Relaxed structures: MnZn4S5

Shear strain was applied to MnZn4S5 between [0001] and [1-100]. The strain is the decrease of the right angle between them, in hundredths of a radian. Only the atoms relaxed in the strained cells.

MnZn4S5 (P3m1), spin-polarized, relaxed in PBE (GPAW):
{"group": "P3m1", "cell": {"a": 3.867, "c": 31.75}, "sites": [["Mn", "1a", 0, 0, 0.0009], ["Mn", "1a", 0, 0, 0.7975], ["S", "1a", 0, 0, 0.1279], ["S", "1a", 0, 0, 0.3258], ["S", "1a", 0, 0, 0.5236], ["S", "1a", 0, 0, 0.7217], ["S", "1a", 0, 0, 0.925], ["S", "1c", "2/3", "1/3", 0.0292], ["S", "1c", "2/3", "1/3", 0.2269], ["S", "1c", "2/3", "1/3", 0.4247], ["S", "1c", "2/3", "1/3", 0.6224], ["S", "1c", "2/3", "1/3", 0.8259], ["Zn", "1a", 0, 0, 0.2022], ["Zn", "1a", 0, 0, 0.4001], ["Zn", "1a", 0, 0, 0.5979], ["Zn", "1c", "2/3", "1/3", 0.1034], ["Zn", "1c", "2/3", "1/3", 0.3011], ["Zn", "1c", "2/3", "1/3", 0.499], ["Zn", "1c", "2/3", "1/3", 0.6967], ["Zn", "1c", "2/3", "1/3", 0.9001]]}

MnZn4S5 (P3m1), +1.5% shear strain between [0001] and [1-100], spin-polarized, relaxed in PBE (GPAW):
{"group": "Cm", "cell": {"a": 6.697, "b": 3.867, "c": 31.75, "beta": 90.86}, "sites": [["Mn", "2a", 0.4974, 0.5, 0.0009], ["Mn", "2a", 0.4988, 0.5, 0.7975], ["S", "2a", 0.0004, 0, 0.3258], ["S", "2a", 0.0011, 0, 0.5236], ["S", "2a", 0.0013, 0, 0.925], ["S", "2a", 0.003, 0, 0.7217], ["S", "2a", 0.3324, 0, 0.0292], ["S", "2a", 0.3334, 0, 0.2269], ["S", "2a", 0.3338, 0, 0.8259], ["S", "2a", 0.3341, 0, 0.4247], ["S", "2a", 0.3351, 0, 0.6225], ["S", "2a", 0.4991, 0.5, 0.1279], ["Zn", "2a", 0.0004, 0, 0.5979], ["Zn", "2a", 0.3311, 0, 0.1034], ["Zn", "2a", 0.3325, 0, 0.3012], ["Zn", "2a", 0.3331, 0, 0.499], ["Zn", "2a", 0.3332, 0, 0.9001], ["Zn", "2a", 0.335, 0, 0.6967], ["Zn", "2a", 0.4987, 0.5, 0.2022], ["Zn", "2a", 0.4995, 0.5, 0.4001]]}

MnZn4S5 (P3m1), +3% shear strain between [0001] and [1-100], spin-polarized, relaxed in PBE (GPAW):
{"group": "Cm", "cell": {"a": 6.698, "b": 3.867, "c": 31.753, "beta": 91.72}, "sites": [["Mn", "2a", 0.4931, 0.5, 0.0008], ["Mn", "2a", 0.4989, 0.5, 0.7975], ["S", "2a", 0.0019, 0, 0.925], ["S", "2a", 0.0037, 0, 0.5236], ["S", "2a", 0.008, 0, 0.7218], ["S", "2a", 0.3297, 0, 0.0292], ["S", "2a", 0.3315, 0, 0.2269], ["S", "2a", 0.3354, 0, 0.4247], ["S", "2a", 0.3354, 0, 0.8259], ["S", "2a", 0.3393, 0, 0.6225], ["S", "2a", 0.4956, 0.5, 0.1279], ["S", "2a", 0.4999, 0.5, 0.3258], ["Zn", "2a", 0.0032, 0, 0.5979], ["Zn", "2a", 0.3263, 0, 0.1034], ["Zn", "2a", 0.3306, 0, 0.3011], ["Zn", "2a", 0.3326, 0, 0.9001], ["Zn", "2a", 0.3345, 0, 0.499], ["Zn", "2a", 0.3388, 0, 0.6967], ["Zn", "2a", 0.4954, 0.5, 0.2022], ["Zn", "2a", 0.4994, 0.5, 0.4001]]}

MnZn4S5 (P3m1), +4.5% shear strain between [0001] and [1-100], spin-polarized, relaxed in PBE (GPAW):
{"group": "Cm", "cell": {"a": 6.699, "b": 3.867, "c": 31.757, "beta": 92.58}, "sites": [["Mn", "2a", 0.4907, 0.5, 0.0008], ["Mn", "2a", 0.4981, 0.5, 0.7975], ["S", "2a", 0.0029, 0, 0.925], ["S", "2a", 0.0048, 0, 0.5236], ["S", "2a", 0.0109, 0, 0.7218], ["S", "2a", 0.3289, 0, 0.0292], ["S", "2a", 0.3314, 0, 0.2268], ["S", "2a", 0.3363, 0, 0.8259], ["S", "2a", 0.3364, 0, 0.4247], ["S", "2a", 0.3414, 0, 0.6225], ["S", "2a", 0.4943, 0.5, 0.1279], ["S", "2a", 0.4999, 0.5, 0.3258], ["Zn", "2a", 0.0039, 0, 0.5979], ["Zn", "2a", 0.3237, 0, 0.1034], ["Zn", "2a", 0.3295, 0, 0.3011], ["Zn", "2a", 0.3323, 0, 0.9001], ["Zn", "2a", 0.3343, 0, 0.499], ["Zn", "2a", 0.3406, 0, 0.6968], ["Zn", "2a", 0.494, 0.5, 0.2022], ["Zn", "2a", 0.4989, 0.5, 0.4]]}
